Relaxed structures: Sn2GeSi5

In Sn2GeSi5, one Si atom in 20 (site 5 of 5) was replaced by B, P or As. All runs used one cell of 32 atoms, in which the atoms and the lattice relaxed.

Sn2GeSi5 (R3m), relaxed in PBE (GPAW):
{"group": "R3m", "cell": {"a": 4.095, "c": 40.326}, "sites": [["Ge", "3a", 0, 0, 0.1285], ["Si", "3a", 0, 0, 0.1885], ["Si", "3a", 0, 0, 0.3712], ["Si", "3a", 0, 0, 0.6284], ["Si", "3a", 0, 0, 0.6869], ["Si", "3a", 0, 0, 0.8726], ["Sn", "3a", 0, 0, 0.4362], ["Sn", "3a", 0, 0, 0.9377]]}

B substituting for Si (site 5 of 5) in Sn2GeSi5 (R3m), 1 in 20, relaxed in PBE (GPAW):
{"group": "R3m", "cell": {"a": 8.066, "c": 40.335}, "sites": [["B", "3a", 0, 0, 0.1297], ["Ge", "3a", 0, 0, 0.3714], ["Ge", "9b", 0.1718, 0.3437, 0.7051], ["Si", "3a", 0, 0, 0.3118], ["Si", "3a", 0, 0, 0.6269], ["Si", "3a", 0, 0, 0.8123], ["Si", "3a", 0, 0, 0.8707], ["Si", "9b", 0.0024, 0.5012, 0.1295], ["Si", "9b", 0.0035, 0.5017, 0.8695], ["Si", "9b", 0.0311, 0.5156, 0.8111], ["Si", "9b", 0.1667, 0.3334, 0.9605], ["Si", "9b", 0.1674, 0.3349, 0.6452], ["Sn", "3a", 0, 0, 0.0715], ["Sn", "3a", 0, 0, 0.5608], ["Sn", "9b", 0.1672, 0.3345, 0.8958], ["Sn", "9b", 0.1683, 0.3367, 0.3983]]}

P substituting for Si (site 5 of 5) in Sn2GeSi5 (R3m), 1 in 20, spin-polarized, relaxed in PBE (GPAW):
{"group": "R3m", "cell": {"a": 8.21, "c": 40.158}, "sites": [["Ge", "3a", 0, 0, 0.1288], ["Ge", "9b", 0.1676, 0.3353, 0.4614], ["P", "3a", 0, 0, 0.3709], ["Si", "3a", 0, 0, 0.1889], ["Si", "3a", 0, 0, 0.6284], ["Si", "3a", 0, 0, 0.6871], ["Si", "3a", 0, 0, 0.8724], ["Si", "9b", 0.0008, 0.5004, 0.1884], ["Si", "9b", 0.0028, 0.5014, 0.6872], ["Si", "9b", 0.1668, 0.3336, 0.7044], ["Si", "9b", 0.1668, 0.3336, 0.2057], ["Si", "9b", 0.1675, 0.335, 0.9619], ["Sn", "3a", 0, 0, 0.4363], ["Sn", "3a", 0, 0, 0.9385], ["Sn", "9b", 0.1669, 0.3338, 0.2711], ["Sn", "9b", 0.1675, 0.3351, 0.7694]]}

As substituting for Si (site 5 of 5) in Sn2GeSi5 (R3m), 1 in 20, relaxed in PBE (GPAW):
{"group": "R3m", "cell": {"a": 8.244, "c": 40.205}, "sites": [["As", "3a", 0, 0, 0.6289], ["Ge", "3a", 0, 0, 0.8711], ["Ge", "9b", 0.0039, 0.502, 0.8716], ["Si", "3a", 0, 0, 0.1279], ["Si", "3a", 0, 0, 0.3128], ["Si", "3a", 0, 0, 0.3715], ["Si", "3a", 0, 0, 0.8109], ["Si", "9b", 0.0002, 0.5001, 0.6289], ["Si", "9b", 0.0004, 0.5002, 0.1277], ["Si", "9b", 0.1667, 0.3334, 0.7053], ["Si", "9b", 0.1667, 0.3334, 0.1446], ["Si", "9b", 0.173, 0.3461, 0.6469], ["Sn", "3a", 0, 0, 0.0624], ["Sn", "3a", 0, 0, 0.5616], ["Sn", "9b", 0.0009, 0.5005, 0.0623], ["Sn", "9b", 0.0023, 0.5011, 0.5638]]}
